Relaxed structures: Mg2MnCl6

One point defect at a time was put into a sheet of Mg2MnCl6: Mn-on-Mg antisite; Cl vacancy (next to 1 Mg and 2 Mn); Mg-on-Cl antisite (next to 2 Mg and 1 Mn). The perfect cell has 27 atoms. Its lattice was held, and the atoms relaxed.

A sheet of Mg2MnCl6, spin-polarized, relaxed in HSE06:
27
Lattice="5.5049 -9.5401 0 5.5049 9.5401 0 0 0 15.791" pbc="T T F"
Cl 5.505 -7.389 6.525
Cl 3.67 -4.238 6.541
Cl 7.34 -4.238 6.541
Cl 1.835 -1.094 6.52
Cl 5.505 -1.094 6.52
Cl 9.175 -1.094 6.52
Cl 3.67 2.152 6.525
Cl 7.34 2.152 6.525
Cl 5.505 5.302 6.541
Mg 3.67 -6.348 7.89
Mg 7.34 -6.348 7.89
Mg 5.505 -3.192 7.901
Mn 0 0 7.895
Mn 3.67 0 7.895
Mn 7.34 0 7.895
Mg 5.505 3.192 7.89
Mg 3.67 6.348 7.901
Mg 7.34 6.348 7.901
Cl 5.505 -5.302 9.25
Cl 3.67 -2.152 9.266
Cl 7.34 -2.152 9.266
Cl 1.835 1.094 9.271
Cl 5.505 1.094 9.271
Cl 9.175 1.094 9.271
Cl 3.67 4.238 9.25
Cl 7.34 4.238 9.25
Cl 5.505 7.389 9.266

A sheet of Mg2MnCl6, spin-polarized, relaxed in PBEsol:
27
Lattice="5.4333 -9.4041 0 5.4333 9.4041 0 0 0 15.791" pbc="T T F"
Cl 5.433 -7.308 6.52
Cl 3.622 -4.177 6.526
Cl 7.244 -4.177 6.526
Cl 1.811 -1.051 6.518
Cl 5.433 -1.051 6.518
Cl 9.055 -1.051 6.518
Cl 3.622 2.096 6.52
Cl 7.244 2.096 6.52
Cl 5.433 5.227 6.526
Mg 3.622 -6.269 7.894
Mg 1.811 -3.135 7.897
Mg 5.433 -3.135 7.897
Mn 0 0 7.895
Mn 3.622 0 7.895
Mn 7.244 0 7.895
Mg 1.811 3.135 7.894
Mg 5.433 3.135 7.894
Mg 3.622 6.269 7.897
Cl 5.433 -5.227 9.265
Cl 3.622 -2.096 9.271
Cl 7.244 -2.096 9.271
Cl 1.811 1.051 9.273
Cl 5.433 1.051 9.273
Cl 9.055 1.051 9.273
Cl 3.622 4.177 9.265
Cl 7.244 4.177 9.265
Cl 5.433 7.308 9.271

A sheet of Mg2MnCl6, spin-polarized, relaxed in r2SCAN+rVV10:
27
Lattice="5.4523 -9.4469 0 5.4523 9.4469 0 0 0 15.791" pbc="T T F"
Cl 5.452 -7.325 6.515
Cl 3.635 -4.196 6.529
Cl 7.27 -4.196 6.529
Cl 1.817 -1.074 6.508
Cl 5.452 -1.074 6.508
Cl 9.087 -1.074 6.508
Cl 3.635 2.122 6.515
Cl 7.27 2.122 6.515
Cl 5.452 5.25 6.529
Mg 3.635 -6.292 7.892
Mg 7.27 -6.292 7.892
Mg 5.452 -3.155 7.899
Mn 0 0 7.895
Mn 3.635 0 7.895
Mn 7.27 0 7.895
Mg 5.452 3.155 7.892
Mg 3.635 6.292 7.899
Mg 7.27 6.292 7.899
Cl 5.452 -5.25 9.262
Cl 3.635 -2.122 9.276
Cl 7.27 -2.122 9.276
Cl 1.817 1.074 9.283
Cl 5.452 1.074 9.283
Cl 9.087 1.074 9.283
Cl 3.635 4.196 9.262
Cl 7.27 4.196 9.262
Cl 5.452 7.325 9.276

A neutral Mn-on-Mg antisite in a sheet of Mg2MnCl6, 27-atom cell, spin-polarized, relaxed in HSE06:
27
Lattice="5.5049 -9.5401 0 5.5049 9.5401 0 0 0 15.791" pbc="T T F"
Cl 5.477 -7.404 6.513
Cl 3.67 -4.238 6.537
Cl 7.34 -4.208 6.528
Cl 1.835 -1.095 6.516
Cl 5.507 -1.093 6.52
Cl 9.173 -1.093 6.52
Cl 3.698 2.136 6.513
Cl 7.34 2.15 6.525
Cl 5.505 5.302 6.537
Mg 3.663 -6.349 7.89
Mn 7.34 -6.347 7.889
Mg 5.501 -3.186 7.901
Mn 3.673 -0.007 7.896
Mn 7.34 0.001 7.902
Mg 5.511 3.191 7.89
Mg 7.34 6.349 7.895
Mg 3.674 6.354 7.901
Mn 5.501 9.534 7.896
Cl 7.34 4.241 9.249
Cl 5.478 -5.287 9.262
Cl 3.668 -2.152 9.266
Cl 7.34 -2.152 9.269
Cl 1.835 1.063 9.283
Cl 5.505 1.094 9.275
Cl 9.174 1.094 9.275
Cl 3.697 4.253 9.262
Cl 5.507 7.388 9.266

A neutral Mn-on-Mg antisite in a sheet of Mg2MnCl6, 27-atom cell, spin-polarized, relaxed in PBEsol:
27
Lattice="5.4333 -9.4041 0 5.4333 9.4041 0 0 0 15.791" pbc="T T F"
Cl 5.428 -7.311 6.517
Cl 3.624 -4.179 6.526
Cl 7.244 -4.169 6.519
Cl 1.811 -1.053 6.516
Cl 5.434 -1.051 6.517
Cl 9.055 -1.051 6.517
Cl 3.627 2.093 6.517
Cl 7.244 2.096 6.52
Cl 5.432 5.226 6.526
Mg 3.623 -6.27 7.894
Mn 7.244 -6.259 7.894
Mg 1.811 -3.136 7.896
Mg 5.432 -3.134 7.897
Mn 3.623 -0.004 7.895
Mn 7.244 0.001 7.897
Mg 5.433 3.134 7.894
Mg 3.623 6.27 7.897
Mn 5.432 9.4 7.895
Cl 5.427 -5.222 9.271
Cl 3.621 -2.097 9.272
Cl 7.244 -2.097 9.271
Cl 1.811 1.046 9.272
Cl 5.433 1.05 9.274
Cl 9.056 1.05 9.274
Cl 3.628 4.182 9.271
Cl 7.244 4.177 9.265
Cl 5.434 7.307 9.272

A neutral Mn-on-Mg antisite in a sheet of Mg2MnCl6, 27-atom cell, spin-polarized, relaxed in r2SCAN:
27
Lattice="5.4831 -9.5006 0 5.4831 9.5006 0 0 0 15.791" pbc="T T F"
Cl 5.462 -7.377 6.509
Cl 3.656 -4.221 6.531
Cl 7.311 -4.197 6.521
Cl 1.828 -1.082 6.51
Cl 5.484 -1.08 6.513
Cl 9.137 -1.08 6.513
Cl 3.677 2.123 6.509
Cl 7.311 2.134 6.52
Cl 5.482 5.28 6.531
Mg 3.651 -6.327 7.892
Mn 7.311 -6.324 7.891
Mg 5.481 -3.171 7.899
Mn 3.658 -0.005 7.895
Mn 7.311 0.001 7.9
Mg 5.487 3.174 7.892
Mg 3.658 6.33 7.899
Mg 7.311 6.326 7.896
Mn 5.481 9.496 7.895
Cl 5.462 -5.268 9.269
Cl 3.654 -2.135 9.272
Cl 7.311 -2.136 9.273
Cl 1.828 1.058 9.288
Cl 5.483 1.082 9.28
Cl 9.139 1.082 9.28
Cl 3.676 4.232 9.269
Cl 7.311 4.222 9.257
Cl 5.485 7.365 9.272

A neutral Mn-on-Mg antisite in a sheet of Mg2MnCl6, 27-atom cell, spin-polarized, relaxed in r2SCAN+rVV10:
27
Lattice="5.4523 -9.4469 0 5.4523 9.4469 0 0 0 15.791" pbc="T T F"
Cl 5.432 -7.337 6.504
Cl 3.636 -4.197 6.527
Cl 7.27 -4.174 6.517
Cl 1.817 -1.075 6.505
Cl 5.454 -1.073 6.508
Cl 9.086 -1.073 6.508
Cl 3.655 2.11 6.504
Cl 7.27 2.121 6.515
Cl 5.451 5.25 6.527
Mg 3.631 -6.292 7.892
Mn 7.27 -6.289 7.892
Mg 5.45 -3.152 7.899
Mn 3.637 -0.004 7.895
Mn 7.27 0.001 7.899
Mg 5.456 3.155 7.892
Mg 3.637 6.295 7.899
Mg 7.27 6.291 7.896
Mn 5.45 9.443 7.895
Cl 5.432 -5.239 9.274
Cl 3.633 -2.122 9.276
Cl 7.27 -2.123 9.278
Cl 1.817 1.052 9.294
Cl 5.452 1.075 9.286
Cl 9.088 1.075 9.286
Cl 3.655 4.208 9.274
Cl 7.27 4.198 9.261
Cl 5.454 7.325 9.276

A neutral Cl vacancy (next to 1 Mg and 2 Mn) in a sheet of Mg2MnCl6, 27-atom cell, spin-polarized, relaxed in HSE06:
26
Lattice="5.5049 -9.5401 0 5.5049 9.5401 0 0 0 15.791" pbc="T T F"
Cl 5.504 -7.388 6.497
Cl 7.34 -4.217 6.54
Cl 1.835 -1.139 6.454
Cl 5.503 -1.093 6.534
Cl 9.177 -1.093 6.534
Cl 3.67 2.152 6.497
Cl 3.672 -4.253 6.578
Cl 7.34 2.146 6.568
Cl 5.503 5.287 6.578
Mn 0.136 0.044 7.843
Mn 3.534 0.044 7.843
Mg 1.835 3.182 7.809
Mg 3.675 -6.363 7.926
Mg 5.5 -3.166 7.911
Mg 9.18 -3.166 7.911
Mn 7.34 -0.014 7.909
Mg 5.5 3.177 7.926
Mg 7.34 6.341 7.925
Cl 5.544 -5.337 9.244
Cl 3.631 4.203 9.244
Cl 7.34 -2.153 9.292
Cl 3.635 -2.096 9.257
Cl 5.414 1.074 9.258
Cl 9.266 1.074 9.258
Cl 7.34 4.227 9.286
Cl 5.54 7.444 9.257

A neutral Cl vacancy (next to 1 Mg and 2 Mn) in a sheet of Mg2MnCl6, 27-atom cell, spin-polarized, relaxed in PBEsol:
26
Lattice="5.4333 -9.4041 0 5.4333 9.4041 0 0 0 15.791" pbc="T T F"
Cl 5.447 -7.313 6.516
Cl 7.244 -4.153 6.525
Cl 1.811 -1.087 6.47
Cl 5.442 -1.063 6.509
Cl 9.047 -1.063 6.509
Cl 3.608 2.091 6.516
Cl 3.624 -4.195 6.57
Cl 7.244 2.096 6.558
Cl 5.432 5.209 6.57
Mg 7.244 -6.256 7.819
Mn 0.124 0.027 7.83
Mn 3.498 0.027 7.83
Mg 5.427 -3.103 7.909
Mg 9.061 -3.103 7.909
Mn 7.244 -0.022 7.882
Mg 5.429 3.116 7.936
Mg 9.059 3.116 7.936
Mg 7.244 6.261 7.928
Cl 5.338 1.02 9.25
Cl 9.151 1.02 9.25
Cl 5.473 -5.256 9.265
Cl 7.244 -2.092 9.295
Cl 3.587 -2.032 9.264
Cl 3.583 4.148 9.265
Cl 7.244 4.164 9.307
Cl 5.468 7.372 9.264

A neutral Cl vacancy (next to 1 Mg and 2 Mn) in a sheet of Mg2MnCl6, 27-atom cell, spin-polarized, relaxed in r2SCAN:
26
Lattice="5.4831 -9.5006 0 5.4831 9.5006 0 0 0 15.791" pbc="T T F"
Cl 5.494 -7.37 6.507
Cl 7.311 -4.193 6.525
Cl 1.828 -1.126 6.454
Cl 5.482 -1.081 6.522
Cl 9.14 -1.081 6.522
Cl 3.645 2.131 6.507
Cl 3.658 -4.239 6.57
Cl 7.311 2.131 6.559
Cl 5.481 5.261 6.57
Mg 7.311 -6.315 7.807
Mg 5.477 -3.143 7.906
Mg 9.145 -3.143 7.906
Mn 0.145 0.039 7.851
Mn 3.511 0.039 7.851
Mn 7.311 -0.017 7.896
Mg 5.478 3.156 7.93
Mg 9.144 3.156 7.93
Mg 7.311 6.315 7.922
Cl 5.522 -5.31 9.252
Cl 3.62 -2.083 9.264
Cl 7.311 -2.136 9.294
Cl 5.393 1.057 9.263
Cl 9.229 1.057 9.263
Cl 3.616 4.191 9.252
Cl 7.311 4.206 9.294
Cl 5.519 7.418 9.264

A neutral Cl vacancy (next to 1 Mg and 2 Mn) in a sheet of Mg2MnCl6, 27-atom cell, spin-polarized, relaxed in r2SCAN+rVV10:
26
Lattice="5.4523 -9.4469 0 5.4523 9.4469 0 0 0 15.791" pbc="T T F"
Cl 5.458 -7.33 6.499
Cl 7.27 -4.175 6.527
Cl 1.817 -1.116 6.45
Cl 5.448 -1.072 6.519
Cl 9.091 -1.072 6.519
Cl 3.629 2.117 6.499
Cl 3.637 -4.213 6.564
Cl 7.27 2.118 6.552
Cl 5.45 5.234 6.564
Mg 7.27 -6.295 7.816
Mg 5.447 -3.127 7.907
Mg 9.093 -3.127 7.907
Mn 0.144 0.042 7.855
Mn 3.491 0.042 7.855
Mn 7.27 -0.016 7.899
Mg 5.448 3.138 7.926
Mg 9.092 3.138 7.926
Mg 7.27 6.282 7.919
Cl 5.489 -5.282 9.257
Cl 3.6 -2.068 9.268
Cl 7.27 -2.122 9.3
Cl 5.363 1.051 9.268
Cl 9.177 1.051 9.268
Cl 3.598 4.165 9.257
Cl 7.27 4.184 9.295
Cl 5.487 7.379 9.268

A neutral Mg-on-Cl antisite (next to 2 Mg and 1 Mn) in a sheet of Mg2MnCl6, 27-atom cell, spin-polarized, relaxed in HSE06:
27
Lattice="5.5049 -9.5401 0 5.5049 9.5401 0 0 0 15.791" pbc="T T F"
Mg 5.505 -7.418 5.208
Cl 1.848 -1.065 6.536
Cl 9.162 -1.065 6.536
Cl 3.694 -4.309 6.606
Cl 7.316 -4.309 6.606
Cl 5.505 -1.114 6.567
Cl 3.637 2.147 6.581
Cl 7.373 2.147 6.581
Cl 5.505 5.294 6.563
Mn 5.505 -9.277 7.819
Mg 5.505 -3.214 7.949
Mn 3.666 -0.016 7.948
Mn 7.343 -0.016 7.948
Mg 5.505 3.196 7.936
Mg 3.694 6.371 7.934
Mg 7.316 6.371 7.934
Mg 1.813 3.138 8.034
Mg 9.197 3.138 8.034
Cl 5.505 7.472 9.226
Cl 3.667 -2.175 9.297
Cl 7.343 -2.175 9.297
Cl 5.505 1.093 9.302
Cl 3.685 4.253 9.295
Cl 7.325 4.253 9.295
Cl 5.505 -5.313 9.355
Cl 1.887 1.067 9.396
Cl 9.123 1.067 9.396

A neutral Mg-on-Cl antisite (next to 2 Mg and 1 Mn) in a sheet of Mg2MnCl6, 27-atom cell, spin-polarized, relaxed in PBEsol:
27
Lattice="5.4333 -9.4041 0 5.4333 9.4041 0 0 0 15.791" pbc="T T F"
Mg 5.433 -7.544 5.518
Cl 5.433 -1.065 6.548
Cl 1.822 -1.022 6.515
Cl 9.044 -1.022 6.515
Cl 5.433 5.222 6.539
Cl 3.647 -4.231 6.594
Cl 7.22 -4.231 6.594
Cl 3.554 2.113 6.553
Cl 7.312 2.113 6.553
Mn 5.433 -9.181 7.805
Mn 3.609 -0.011 7.924
Mn 7.258 -0.011 7.924
Mg 5.433 3.14 7.912
Mg 3.646 6.301 7.936
Mg 7.22 6.301 7.936
Mg 5.433 -3.125 7.953
Mg 3.648 -6.291 8.055
Mg 7.219 -6.291 8.055
Cl 5.433 7.368 9.243
Cl 3.617 -2.105 9.306
Cl 7.25 -2.105 9.306
Cl 1.807 1.015 9.316
Cl 9.059 1.015 9.316
Cl 5.433 1.062 9.267
Cl 3.642 4.19 9.306
Cl 7.224 4.19 9.306
Cl 5.433 -5.201 9.383

A neutral Mg-on-Cl antisite (next to 2 Mg and 1 Mn) in a sheet of Mg2MnCl6, 27-atom cell, spin-polarized, relaxed in r2SCAN:
27
Lattice="5.4831 -9.5006 0 5.4831 9.5006 0 0 0 15.791" pbc="T T F"
Mg 5.483 -7.424 5.212
Cl 1.842 -1.054 6.53
Cl 9.125 -1.054 6.53
Cl 3.676 -4.287 6.6
Cl 7.29 -4.287 6.6
Cl 5.483 -1.101 6.561
Cl 3.626 2.13 6.576
Cl 7.34 2.13 6.576
Cl 5.483 5.271 6.557
Mn 5.483 -9.214 7.796
Mg 5.483 -3.195 7.949
Mn 3.652 -0.017 7.949
Mn 7.315 -0.017 7.949
Mg 5.483 3.179 7.941
Mg 3.681 6.349 7.937
Mg 7.285 6.349 7.937
Mg 1.805 3.12 8.033
Mg 9.161 3.12 8.033
Cl 5.483 7.453 9.23
Cl 3.654 -2.157 9.305
Cl 7.312 -2.157 9.305
Cl 5.483 1.079 9.31
Cl 3.669 4.234 9.305
Cl 7.297 4.234 9.305
Cl 5.483 -5.29 9.36
Cl 1.876 1.053 9.396
Cl 9.09 1.053 9.396

A neutral Mg-on-Cl antisite (next to 2 Mg and 1 Mn) in a sheet of Mg2MnCl6, 27-atom cell, spin-polarized, relaxed in r2SCAN+rVV10:
27
Lattice="5.4523 -9.4469 0 5.4523 9.4469 0 0 0 15.791" pbc="T T F"
Mg 5.452 -7.38 5.229
Cl 1.828 -1.046 6.524
Cl 9.076 -1.046 6.524
Cl 3.656 -4.262 6.593
Cl 7.248 -4.262 6.593
Cl 5.452 -1.093 6.555
Cl 3.604 2.117 6.571
Cl 7.3 2.117 6.571
Cl 5.452 5.241 6.551
Mn 5.452 -9.169 7.809
Mg 5.452 -3.175 7.949
Mn 3.631 -0.016 7.948
Mn 7.274 -0.016 7.948
Mg 5.452 3.161 7.939
Mg 3.659 6.312 7.934
Mg 7.246 6.312 7.934
Mg 3.667 -6.348 8.029
Mg 7.237 -6.348 8.029
Cl 5.452 7.415 9.232
Cl 3.633 -2.142 9.308
Cl 7.272 -2.142 9.308
Cl 5.452 1.073 9.314
Cl 3.646 4.209 9.304
Cl 7.259 4.209 9.304
Cl 5.452 -5.254 9.368
Cl 1.866 1.043 9.404
Cl 9.039 1.043 9.404
